SrSn2O3 (Cmcm)

This crystal was built from BaSn2O3 (Cmcm) by replacing Ba by Sr.

Structure relaxed by HSE06 in the program VASP. Relaxed separately: r2SCAN (VASP), the machine-learned potential MACE-MPA-0 and SCAN (VASP).

Computing times, on virtual CPUs of a shared Intel Xeon server
Method | k-points | One run
HSE06 (VASP) | 3×3×2 | 9.7 min on 16 CPUs
r2SCAN (VASP) | 5×5×3 | 3.8 min on 4 CPUs
SCAN (VASP) | 5×5×3 | 2.1 min on 4 CPUs
HSEsol (VASP) | 3×3×2 | 4.8 min on 16 CPUs
MACE-MPA-0 | n/a | under 1 s on 1 CPU
One run is the wall time to compute the 12-atom cell from scratch, at fixed geometry with those k-points, plus any analysis of its bands, orbitals and charges, which differs between methods. Semilocal runs correct the energies, forces and stresses of HSE06 (VASP) for a coarse k-mesh, and a single run's time leaves them out.

The HSE06 k-mesh is coarse, which can put its gap about 0.05 eV off.

Property | HSE06 | r2SCAN | MACE-MPA-0 | SCAN
Band gap (eV) | 1.00 | 0.65 | n/a | 0.57
Formation energy (eV/atom) | −1.844 | −1.994 | −1.967 | −2.017
Volume per atom (Å³) | 18.92 | 18.86 | 19.43 | 18.70
Bulk modulus (GPa) | n/a | n/a | 41 | n/a
Harmonic-mean electron mass (m_e) | 0.204 | 0.184 | n/a | 0.174
Harmonic-mean hole mass (m_e) | 0.26 | 0.26 | n/a | 0.25

In HSE06 the gap is indirect; the valence edge is mainly Sn s, Sn p and O p. VdW-DF2 in the program VASP disagrees on the harmonic-mean electron mass, giving 0.329 m_e. PBEsol in the program VASP disagrees on the band gap, giving 0.31 eV.

At 0 K, MACE-MPA-0 finds no imaginary vibration in a supercell of 48 atoms.

data_SrSn2O3
_symmetry_space_group_name_H-M 'Cmcm'
_symmetry_Int_Tables_number 63
_cell_length_a 6.099
_cell_length_b 9.589
_cell_length_c 7.763
_cell_angle_alpha 90
_cell_angle_beta 90
_cell_angle_gamma 90
loop_
_atom_site_label
_atom_site_fract_x
_atom_site_fract_y
_atom_site_fract_z
O1 0 0.2763 0.25
O2 0.2756 0 0
Sn1 0 0.6661 0.0042
Sr1 0 0.0036 0.25

Sr has 5 O at 2.57 to 2.61 Å; Sn has 3 O at 2.05 to 2.10 Å.